Relaxed structures: Ba3Mn2S6

In Ba3Mn2S6, the spins of the Mn atoms were started parallel, alternating in sign from one plane of Mn to the next, or absent. Indices refer to the conventional cell of the ordered crystal (I4/mmm). The atoms, the lattice and the sizes of the moments relaxed in each state.

Ba3Mn2S6 (I4/mmm), spins alternating (100) planes, relaxed in PBEsol (VASP):
{"group": "I4/mmm", "cell": {"a": 4.619, "c": 24.82}, "sites": [["Ba", "2a", 0, 0, 0], ["Ba", "4e", 0, 0, 0.1765], ["Mn", "4e", 0, 0, 0.3934], ["S", "4e", 0, 0, 0.3024], ["S", "8g", 0, 0.5, 0.0853]]}

Ba3Mn2S6 (I4/mmm), spins alternating (110) planes, relaxed in PBEsol (VASP):
{"group": "I4/mmm", "cell": {"a": 4.578, "c": 24.944}, "sites": [["Ba", "2a", 0, 0, 0], ["Ba", "4e", 0, 0, 0.1782], ["Mn", "4e", 0, 0, 0.3943], ["S", "4e", 0, 0, 0.303], ["S", "8g", 0, 0.5, 0.0853]]}

Ba3Mn2S6 (I4/mmm), no spin, relaxed in PBEsol (VASP):
{"group": "I4/mmm", "cell": {"a": 4.462, "c": 24.785}, "sites": [["Ba", "2a", 0, 0, 0], ["Ba", "4e", 0, 0, 0.1789], ["Mn", "4e", 0, 0, 0.3939], ["S", "4e", 0, 0, 0.3047], ["S", "8g", 0, 0.5, 0.0869]]}
